Relaxed structures: Pb2SiGe2

A uniaxial stress strained Pb2SiGe2 along [100]. Positive strain is tensile. Indices refer to the conventional cell of the ordered crystal (Cm). The atoms and the rest of the lattice relaxed, so that the only stress is the imposed one.

Pb2SiGe2 (Cm), -2% uniaxial strain along [100], relaxed in r2SCAN (VASP):
{"group": "Cm", "cell": {"a": 22.213, "b": 4.249, "c": 6.242, "beta": 105.04}, "sites": [["Ge", "2a", 0.3079, 0.5, 0.8422], ["Ge", "2a", 0.4018, 0.5, 0.162], ["Ge", "2a", 0.4099, 0, 0.3915], ["Ge", "2a", 0.4894, 0, 0.7575], ["Pb", "2a", 0.0835, 0, 0.2974], ["Pb", "2a", 0.1004, 0.5, 0.6376], ["Pb", "2a", 0.2035, 0, 0.1843], ["Pb", "2a", 0.3112, 0, 0.5784], ["Si", "2a", 0.2111, 0.5, 0.9392], ["Si", "2a", 0.4814, 0.5, 0.9598]]}

Pb2SiGe2 (Cm), -2% uniaxial strain along [100], relaxed in PBEsol (GPAW):
{"group": "Cm", "cell": {"a": 22.109, "b": 4.234, "c": 6.227, "beta": 105.07}, "sites": [["Ge", "2a", 0.3079, 0.5, 0.8402], ["Ge", "2a", 0.4016, 0.5, 0.1627], ["Ge", "2a", 0.4101, 0, 0.3912], ["Ge", "2a", 0.4897, 0, 0.7581], ["Pb", "2a", 0.0833, 0, 0.2974], ["Pb", "2a", 0.1003, 0.5, 0.6379], ["Pb", "2a", 0.2036, 0, 0.1858], ["Pb", "2a", 0.3116, 0, 0.5781], ["Si", "2a", 0.2106, 0.5, 0.9398], ["Si", "2a", 0.4812, 0.5, 0.9588]]}

Pb2SiGe2 (Cm), -1% uniaxial strain along [100], relaxed in r2SCAN (VASP):
{"group": "Cm", "cell": {"a": 22.44, "b": 4.238, "c": 6.232, "beta": 105.24}, "sites": [["Ge", "2a", 0.3077, 0.5, 0.8425], ["Ge", "2a", 0.4018, 0.5, 0.1612], ["Ge", "2a", 0.4097, 0, 0.392], ["Ge", "2a", 0.4894, 0, 0.7575], ["Pb", "2a", 0.0839, 0, 0.2962], ["Pb", "2a", 0.1001, 0.5, 0.6394], ["Pb", "2a", 0.2035, 0, 0.1846], ["Pb", "2a", 0.3115, 0, 0.5777], ["Si", "2a", 0.2113, 0.5, 0.938], ["Si", "2a", 0.4813, 0.5, 0.961]]}

Pb2SiGe2 (Cm), -1% uniaxial strain along [100], relaxed in PBEsol (GPAW):
{"group": "Cm", "cell": {"a": 22.335, "b": 4.226, "c": 6.21, "beta": 105.27}, "sites": [["Ge", "2a", 0.3076, 0.5, 0.8403], ["Ge", "2a", 0.4016, 0.5, 0.1618], ["Ge", "2a", 0.4099, 0, 0.3917], ["Ge", "2a", 0.4899, 0, 0.7581], ["Pb", "2a", 0.0837, 0, 0.2968], ["Pb", "2a", 0.1001, 0.5, 0.6396], ["Pb", "2a", 0.2034, 0, 0.1859], ["Pb", "2a", 0.3118, 0, 0.577], ["Si", "2a", 0.2108, 0.5, 0.9386], ["Si", "2a", 0.4812, 0.5, 0.9602]]}

Pb2SiGe2 (Cm), +1% uniaxial strain along [100], relaxed in r2SCAN (VASP):
{"group": "Cm", "cell": {"a": 22.893, "b": 4.227, "c": 6.196, "beta": 105.53}, "sites": [["Ge", "2a", 0.3074, 0.5, 0.843], ["Ge", "2a", 0.4018, 0.5, 0.1601], ["Ge", "2a", 0.4093, 0, 0.3931], ["Ge", "2a", 0.4895, 0, 0.7577], ["Pb", "2a", 0.0845, 0, 0.2948], ["Pb", "2a", 0.0997, 0.5, 0.6423], ["Pb", "2a", 0.2032, 0, 0.1845], ["Pb", "2a", 0.3117, 0, 0.5756], ["Si", "2a", 0.2117, 0.5, 0.9356], ["Si", "2a", 0.4812, 0.5, 0.9634]]}

Pb2SiGe2 (Cm), +1% uniaxial strain along [100], relaxed in PBEsol (GPAW):
{"group": "Cm", "cell": {"a": 22.786, "b": 4.215, "c": 6.169, "beta": 105.55}, "sites": [["Ge", "2a", 0.3072, 0.5, 0.8408], ["Ge", "2a", 0.4016, 0.5, 0.1602], ["Ge", "2a", 0.4095, 0, 0.3929], ["Ge", "2a", 0.4902, 0, 0.7583], ["Pb", "2a", 0.0844, 0, 0.2957], ["Pb", "2a", 0.0997, 0.5, 0.6424], ["Pb", "2a", 0.203, 0, 0.1859], ["Pb", "2a", 0.312, 0, 0.5747], ["Si", "2a", 0.2111, 0.5, 0.9361], ["Si", "2a", 0.4813, 0.5, 0.9631]]}

Pb2SiGe2 (Cm), +2% uniaxial strain along [100], relaxed in r2SCAN (VASP):
{"group": "Cm", "cell": {"a": 23.086, "b": 4.221, "c": 6.176, "beta": 105.35}, "sites": [["Ge", "2a", 0.3074, 0.5, 0.7712], ["Ge", "2a", 0.4019, 0.5, 0.6441], ["Ge", "2a", 0.4091, 0, 0.4246], ["Ge", "2a", 0.4894, 0, 0.2213], ["Pb", "2a", 0.0848, 0, 0.8755], ["Pb", "2a", 0.0995, 0.5, 0.5554], ["Pb", "2a", 0.203, 0, 0.2216], ["Pb", "2a", 0.3118, 0, 0.0489], ["Si", "2a", 0.2119, 0.5, 0.4894], ["Si", "2a", 0.4812, 0.5, 0.9979]]}

Pb2SiGe2 (Cm), +2% uniaxial strain along [100], relaxed in PBEsol (GPAW):
{"group": "Cm", "cell": {"a": 22.979, "b": 4.208, "c": 6.147, "beta": 105.36}, "sites": [["Ge", "2a", 0.3071, 0.5, 0.7729], ["Ge", "2a", 0.4015, 0.5, 0.6437], ["Ge", "2a", 0.4093, 0, 0.4251], ["Ge", "2a", 0.4903, 0, 0.2223], ["Pb", "2a", 0.0847, 0, 0.8744], ["Pb", "2a", 0.0997, 0.5, 0.5552], ["Pb", "2a", 0.2028, 0, 0.2194], ["Pb", "2a", 0.312, 0, 0.0509], ["Si", "2a", 0.2113, 0.5, 0.4877], ["Si", "2a", 0.4813, 0.5, 0.9984]]}

Pb2SiGe2 (Cm), +2% uniaxial strain along [100], other dimensions held, relaxed in r2SCAN (VASP):
{"group": "Cm", "cell": {"a": 23.107, "b": 4.231, "c": 6.225, "beta": 105.57}, "sites": [["Ge", "2a", 0.3074, 0.5, 0.7713], ["Ge", "2a", 0.4019, 0.5, 0.6442], ["Ge", "2a", 0.409, 0, 0.4243], ["Ge", "2a", 0.4892, 0, 0.2208], ["Pb", "2a", 0.085, 0, 0.8756], ["Pb", "2a", 0.0994, 0.5, 0.556], ["Pb", "2a", 0.2033, 0, 0.2229], ["Pb", "2a", 0.3116, 0, 0.0479], ["Si", "2a", 0.2118, 0.5, 0.4892], ["Si", "2a", 0.4814, 0.5, 0.9978]]}

Pb2SiGe2 (Cm), +2% uniaxial strain along [100], other dimensions held, relaxed in PBEsol (GPAW):
{"group": "Cm", "cell": {"a": 22.992, "b": 4.221, "c": 6.2, "beta": 105.55}, "sites": [["Ge", "2a", 0.3072, 0.5, 0.7731], ["Ge", "2a", 0.4017, 0.5, 0.6436], ["Ge", "2a", 0.4092, 0, 0.4247], ["Ge", "2a", 0.49, 0, 0.2217], ["Pb", "2a", 0.0848, 0, 0.8742], ["Pb", "2a", 0.0995, 0.5, 0.5559], ["Pb", "2a", 0.203, 0, 0.2209], ["Pb", "2a", 0.3119, 0, 0.0499], ["Si", "2a", 0.2113, 0.5, 0.4876], ["Si", "2a", 0.4815, 0.5, 0.9983]]}
